Relaxed structures: Mn2FeSn3

In Mn2FeSn3, every Mn atom was replaced by Ti, Co or Re. Each began in the structure of Mn2FeSn3, and the atoms and the lattice relaxed within its symmetry.

Mn2FeSn3 (Cmmm), spin-polarized, relaxed in HSE12s (our DFT code) (doubtful):
{"group": "Cmmm", "cell": {"a": 5.818, "b": 9.535, "c": 4.8}, "sites": [["Fe", "2a", 0, 0, 0], ["Mn", "4e", 0.25, 0.25, 0], ["Sn", "2b", 0, 0.5, 0], ["Sn", "4j", 0, 0.1655, 0.5]]}

Ti2FeSn3 (Cmmm), spin-polarized, not the ground state, relaxed in r2SCAN (our DFT code) (doubtful):
{"group": "Cmmm", "cell": {"a": 5.757, "b": 9.549, "c": 4.667}, "sites": [["Fe", "2a", 0, 0, 0], ["Sn", "2b", 0, 0.5, 0], ["Sn", "4j", 0, 0.1694, 0.5], ["Ti", "4e", 0.25, 0.25, 0]]}

Co2FeSn3 (Cmmm), spin-polarized, not the ground state, relaxed in r2SCAN (our DFT code) (doubtful):
{"group": "Cmmm", "cell": {"a": 5.522, "b": 8.695, "c": 4.366}, "sites": [["Co", "4e", 0.25, 0.25, 0], ["Fe", "2a", 0, 0, 0], ["Sn", "2b", 0, 0.5, 0], ["Sn", "4j", 0, 0.178, 0.5]]}

Co2FeSn3 (Cmmm), spin-polarized, not the ground state, relaxed in HSE12s (our DFT code) (doubtful):
{"group": "Cmmm", "cell": {"a": 5.438, "b": 9.437, "c": 4.673}, "sites": [["Co", "4e", 0.25, 0.25, 0], ["Fe", "2a", 0, 0, 0], ["Sn", "2b", 0, 0.5, 0], ["Sn", "4j", 0, 0.1684, 0.5]]}

Re2FeSn3 (Cmmm), spin-polarized, relaxed in LDA (VASP):
{"group": "Cmmm", "cell": {"a": 5.303, "b": 9.495, "c": 4.504}, "sites": [["Fe", "2a", 0, 0, 0], ["Re", "4e", 0.25, 0.25, 0], ["Sn", "2b", 0, 0.5, 0], ["Sn", "4j", 0, 0.1569, 0.5]]}

Re2FeSn3 (Cmmm), spin-polarized, relaxed in r2SCAN (our DFT code) (doubtful):
{"group": "Cmmm", "cell": {"a": 5.404, "b": 9.502, "c": 4.621}, "sites": [["Fe", "2a", 0, 0, 0], ["Re", "4e", 0.25, 0.25, 0], ["Sn", "2b", 0, 0.5, 0], ["Sn", "4j", 0, 0.1608, 0.5]]}

Re2FeSn3 (Cmmm), spin-polarized, relaxed in HSE06 (our DFT code) (doubtful):
{"group": "Cmmm", "cell": {"a": 5.398, "b": 9.485, "c": 4.665}, "sites": [["Fe", "2a", 0, 0, 0], ["Re", "4e", 0.25, 0.25, 0], ["Sn", "2b", 0, 0.5, 0], ["Sn", "4j", 0, 0.161, 0.5]]}

Re2FeSn3 (Cmmm), spin-polarized, relaxed in HSE12s (our DFT code) (doubtful):
{"group": "Cmmm", "cell": {"a": 5.403, "b": 9.474, "c": 4.665}, "sites": [["Fe", "2a", 0, 0, 0], ["Re", "4e", 0.25, 0.25, 0], ["Sn", "2b", 0, 0.5, 0], ["Sn", "4j", 0, 0.1621, 0.5]]}

Re2FeSn3 (Cmmm), held on the lattice of Mn2FeSn3, spin-polarized, relaxed in PBEsol (our DFT code):
{"group": "Cmmm", "cell": {"a": 5.289, "b": 9.07, "c": 4.395}, "sites": [["Fe", "2a", 0, 0, 0], ["Re", "4e", 0.25, 0.25, 0], ["Sn", "2b", 0, 0.5, 0], ["Sn", "4j", 0, 0.159, 0.5]]}

Re2FeSn3 (Cmmm), held on the lattice of Mn2FeSn3, spin-polarized, relaxed in r2SCAN (our DFT code) (doubtful):
{"group": "Cmmm", "cell": {"a": 5.516, "b": 9.301, "c": 4.562}, "sites": [["Fe", "2a", 0, 0, 0], ["Re", "4e", 0.25, 0.25, 0], ["Sn", "2b", 0, 0.5, 0], ["Sn", "4j", 0, 0.1636, 0.5]]}

Re2FeSn3 (Cmmm), held on the lattice of Mn2FeSn3, spin-polarized, relaxed in HSE12s (our DFT code) (doubtful):
{"group": "Cmmm", "cell": {"a": 5.819, "b": 9.537, "c": 4.798}, "sites": [["Fe", "2a", 0, 0, 0], ["Re", "4e", 0.25, 0.25, 0], ["Sn", "2b", 0, 0.5, 0], ["Sn", "4j", 0, 0.1687, 0.5]]}
